HfTa2Ge6 (C222)

The starting structure is that of TaGe2 (P6_222), with 1/3 of the Ta replaced by Hf in one ordered arrangement.

r2SCAN: meta-GGA DFT (VASP), gave the structure
PBEsol: plane-wave DFT (GPAW), relaxed for itself
SevenNet-l3i5: machine-learned potential, relaxed for itself

Computing times, on virtual CPUs of a shared AMD EPYC server
Method | k-points | One run
r2SCAN (VASP) | 7×7×5 | not given
r2SCAN (GPAW) | 7×7×5 | 3.2 min on 4 CPUs
PBEsol (GPAW) | 7×7×5 | 2.3 min on 2 CPUs
r2SCAN+rVV10 (VASP) | 7×7×5 | not given
SevenNet-l3i5 | n/a | under 1 s on 1 CPU
One run is the wall time to compute the 9-atom cell from scratch, at fixed geometry with those k-points, plus any analysis of its bands, orbitals and charges, which differs between methods.

The density of states is a broadened average over interpolated bands, and can be 20% or more from the value at the Fermi level itself.

The crystal is orthorhombic (C222). Its primitive cell in extended XYZ format, in Å:
9
Lattice="2.5063 -4.3212 0 2.5063 4.3212 0 0 0 6.8303" pbc="T T T"
Ge 2.506 -2.937 3.415
Ge 3.777 0.72 5.716
Ge 1.235 0.72 1.114
Ge 3.777 -0.72 1.114
Ge 1.235 -0.72 5.716
Ge 2.506 2.937 3.415
Hf 2.506 0 3.415
Ta 1.253 2.161 5.685
Ta 1.253 -2.161 1.146

At 0 K, SevenNet-l3i5 finds no imaginary vibration in a supercell of 72 atoms.

Method | Formation energy (eV/atom) | Volume per atom (Å³) | Bulk modulus (GPa) | Density of states at E_F (states/eV per atom)
r2SCAN | −0.286 | 16.44 | n/a | 0.24
PBEsol | −0.415 | 16.24 | n/a | 0.25
SevenNet-l3i5 | −0.314 | 16.89 | 131 | n/a

It has no band gap in r2SCAN.